Magnetic moments of EuNi10P2 (P4/nmm)

The starting structure is that of DyNi10Si2 (P4/nmm), with Dy replaced by Eu, and Si replaced by P.

Method
VASP relaxed the atoms and the lattice in PBE+U, with PBE PAW potentials (P, Ni_pv, Eu), a 520 eV cutoff, Gaussian smearing of 0.1 eV, U = 6 eV on Eu f and 3×3×6 k-points along the computed cell's own vectors. The spins are collinear and spin–orbit coupling is left out, so no moment has an orbital part. An atom's moment is the part within a sphere round it, so the atoms' moments needn't add up to the cell's.

Computing times, on virtual CPUs of a shared server
Method | k-points | Work | Runs | Total CPU time
PBE+U (VASP) | 3×3×6 | 1 cell of 26 atoms, relaxed | 4 | 42 h
A total includes any relaxation, mostly from another method's geometry, and further runs for band edges, spin states, other properties or references, whose cells and meshes can differ.

The PBE+U formation energy is against the pure elements, each relaxed by the same method, and has no fitted corrections. In a test on known compounds, such values lay typically 0.05 eV per atom from measured enthalpies, and over 0.18 in one case of ten. It doesn't show whether the crystal is stable against other compounds.

Structure
The crystal is tetragonal, P4/nmm (No. 129, origin choice 1), with a = 8.199 Å, c = 4.645 Å. These and the sites are of the conventional cell, and the computed one has 26 atoms.

Element | Site | Position | Spin moment in PBE+U (μB)
P | 4e | 1/4, 1/4, 1/2 | −0.01
Ni | 4d | 1/4, 1/4, 0 | −0.03
Ni | 8i | 0, 0.1443, 0.2273 | −0.10
Ni | 8i | 0.2700, 0, 0.2879 | −0.04
Eu | 2c | 0, 1/2, 0.2108 | 6.64

Results
Property | Method and value
Net spin moment of the 26-atom cell | PBE+U gives 12.84 μB
Formation energy | PBE+U gives −0.294 eV/atom
Volume | PBE+U gives 12.01 Å³ per atom

In PBE+U the state given has parallel spins, and no gap or one of under 0.1 eV. Its spins started with sizes of 1.5 μB on Ni and 7 μB on Eu. The crystal was first relaxed from a start with the spin of Eu opposed to those of the 3d metals, and one other pattern of signs was then tried at that geometry. That ended with much the same moments as the first. An order that wasn't tried may lie lower. The relaxation kept the symmetry of the atoms and their starting spins. Any distortions of under 0.02 Å were then averaged out.